Relaxed structures: Ca4Pt2Pd

Films of Ca4Pt2Pd were cut with (0001) or (10-11) faces. Each has the bulk's composition, and bare surfaces. Indices refer to the conventional cell of the ordered crystal (R-3m). The in-plane lattice was held at the bulk's, and all atoms relaxed.

Ca4Pt2Pd (R-3m), relaxed in MS1 (VASP):
{"group": "R-3m", "cell": {"a": 4.961, "c": 24.166}, "sites": [["Ca", "6c", 0, 0, 0.1254], ["Ca", "6c", 0, 0, 0.3759], ["Pd", "3a", 0, 0, 0], ["Pt", "6c", 0, 0, 0.2516]]}

The (0001) surface of Ca4Pt2Pd (R-3m), 7.9 Å film, relaxed in r2SCAN (VASP):
7
Lattice="4.9225 0 0 -2.4613 4.263 0 0 0 18.976" pbc="T T F"
Ca 2.461 1.421 6.466
Pt 0 0 7.532
Ca 0 2.842 8.5
Pd 2.461 1.421 9.488
Ca 0 0 10.476
Pt 0 2.842 11.444
Ca 2.461 1.421 12.51

The (0001) surface of Ca4Pt2Pd (R-3m), 7.9 Å film, relaxed in PBEsol (VASP):
7
Lattice="4.8733 0 0 -2.4366 4.2204 0 0 0 18.976" pbc="T T F"
Ca 2.437 1.407 6.503
Pt 0 0 7.565
Ca 0 2.814 8.508
Pd 2.437 1.407 9.488
Ca 0 0 10.468
Pt 0 2.814 11.411
Ca 2.437 1.407 12.473

The (0001) surface of Ca4Pt2Pd (R-3m), 7.9 Å film, relaxed in MS1 (VASP):
7
Lattice="4.9614 0 0 -2.4807 4.2967 0 0 0 18.976" pbc="T T F"
Ca 2.481 1.432 6.45
Pt 0 0 7.524
Ca 0 2.864 8.499
Pd 2.481 1.432 9.488
Ca 0 0 10.477
Pt 0 2.864 11.452
Ca 2.481 1.432 12.526

The (10-11) surface of Ca4Pt2Pd (R-3m), 8.3 Å film, relaxed in r2SCAN (VASP):
14
Lattice="8.4953 0.004 0 -1.4284 4.7107 0 0 0 20.2925" pbc="T T F"
Ca 6.141 4.434 6.464
Pt 1.563 0.474 7.342
Ca 4.274 1.296 7.407
Pd 6.987 2.119 8.061
Ca 1.393 2.994 8.567
Pt 4.376 3.899 8.85
Ca 0.071 0.021 9.747
Ca 5.564 1.687 10.546
Pt -0.17 2.521 11.442
Ca 2.813 3.425 11.726
Pd 5.714 4.305 12.231
Ca 1.361 0.413 12.885
Pt 4.072 1.235 12.951
Ca 6.56 1.989 13.828

The (10-11) surface of Ca4Pt2Pd (R-3m), 8.3 Å film, relaxed in PBEsol (VASP):
14
Lattice="8.3966 -0.0002 0 -1.4141 4.6636 0 0 0 20.2925" pbc="T T F"
Ca 6.065 4.385 6.491
Pt 1.531 0.464 7.377
Ca 4.227 1.282 7.422
Pd 6.927 2.1 8.085
Ca 1.388 2.967 8.586
Pt 4.35 3.865 8.841
Ca 0.079 0.024 9.759
Ca 5.49 1.665 10.534
Pt -0.196 2.487 11.451
Ca 2.767 3.385 11.706
Pd 5.624 4.252 12.208
Ca 1.342 0.407 12.87
Pt 4.038 1.224 12.915
Ca 6.486 1.967 13.801

The (10-11) surface of Ca4Pt2Pd (R-3m), 8.3 Å film, relaxed in MS1 (VASP):
14
Lattice="8.5507 0.0005 0 -1.4397 4.7479 0 0 0 20.2925" pbc="T T F"
Ca 6.176 4.465 6.428
Pt 1.565 0.475 7.319
Ca 4.295 1.302 7.367
Pd 7.017 2.128 8.045
Ca 1.39 3.014 8.553
Pt 4.426 3.934 8.806
Ca 0.069 0.021 9.749
Ca 5.602 1.699 10.544
Pt -0.195 2.533 11.486
Ca 2.841 3.454 11.74
Pd 5.765 4.34 12.247
Ca 1.376 0.417 12.926
Pt 4.106 1.245 12.974
Ca 6.605 2.003 13.865
